Relaxed structures: InGaP2

One point defect at a time was put into InGaP2: P vacancy (next to 3 Ga and 1 In); Ga vacancy. The perfect cell has 28 atoms. Its lattice was held, and the atoms relaxed.

A neutral P vacancy (next to 3 Ga and 1 In) in InGaP2 (R3m), 28-atom cell, relaxed in r2SCAN (VASP):
{"group": "R3", "cell": {"a": 10.617, "c": 19.747}, "sites": [["Ga", "3a", 0, 0, 0.6265], ["Ga", "9b", 0.0434, 0.8116, 0.2875], ["Ga", "9b", 0.1298, 0.4111, 0.6295], ["In", "3a", 0, 0, 0.084], ["In", "9b", 0.0458, 0.8038, 0.7945], ["In", "9b", 0.1425, 0.4259, 0.1284], ["P", "3a", 0, 0, 0.508], ["P", "9b", 0.0404, 0.8051, 0.6637], ["P", "9b", 0.0446, 0.8251, 0.1668], ["P", "9b", 0.1434, 0.4339, 0.9978], ["P", "9b", 0.1448, 0.4323, 0.5107]]}

A neutral P vacancy (next to 3 Ga and 1 In) in InGaP2 (R3m), 28-atom cell, relaxed in PBEsol (Quantum ESPRESSO):
{"group": "R3", "cell": {"a": 10.574, "c": 19.667}, "sites": [["Ga", "3a", 0, 0, 0.3729], ["Ga", "9b", 0.0518, 0.255, 0.0369], ["Ga", "9b", 0.145, 0.7093, 0.3793], ["In", "3a", 0, 0, 0.9201], ["In", "9b", 0.0511, 0.2417, 0.5376], ["In", "9b", 0.1361, 0.7125, 0.8721], ["P", "3a", 0, 0, 0.4917], ["P", "9b", 0.0425, 0.2326, 0.6683], ["P", "9b", 0.0458, 0.234, 0.156], ["P", "9b", 0.1374, 0.7066, 0.0029], ["P", "9b", 0.1619, 0.7104, 0.5005]]}

A neutral Ga vacancy in InGaP2 (R3m), 28-atom cell, relaxed in r2SCAN (VASP):
{"group": "R3", "cell": {"a": 10.617, "c": 19.747}, "sites": [["Ga", "9b", 0.0552, 0.8145, 0.8548], ["Ga", "9b", 0.1389, 0.4228, 0.1922], ["In", "3a", 0, 0, 0.6916], ["In", "9b", 0.0572, 0.8172, 0.3631], ["In", "9b", 0.1804, 0.4768, 0.6914], ["P", "3a", 0, 0, 0.1909], ["P", "3a", 0, 0, 0.5611], ["P", "9b", 0.0434, 0.8202, 0.2322], ["P", "9b", 0.0623, 0.8109, 0.7356], ["P", "9b", 0.1389, 0.4114, 0.0729], ["P", "9b", 0.1486, 0.4291, 0.5611]]}

A neutral Ga vacancy in InGaP2 (R3m), 28-atom cell, relaxed in PBEsol (Quantum ESPRESSO):
{"group": "R3", "cell": {"a": 10.574, "c": 19.667}, "sites": [["Ga", "9b", 0.0499, 0.2444, 0.7598], ["Ga", "9b", 0.1474, 0.7217, 0.0973], ["In", "3a", 0, 0, 0.5944], ["In", "9b", 0.0366, 0.1886, 0.2607], ["In", "9b", 0.1507, 0.7241, 0.5894], ["P", "3a", 0, 0, 0.0966], ["P", "3a", 0, 0, 0.7248], ["P", "9b", 0.0529, 0.2374, 0.3908], ["P", "9b", 0.0613, 0.2561, 0.8796], ["P", "9b", 0.1445, 0.7296, 0.217], ["P", "9b", 0.1536, 0.7097, 0.7204]]}
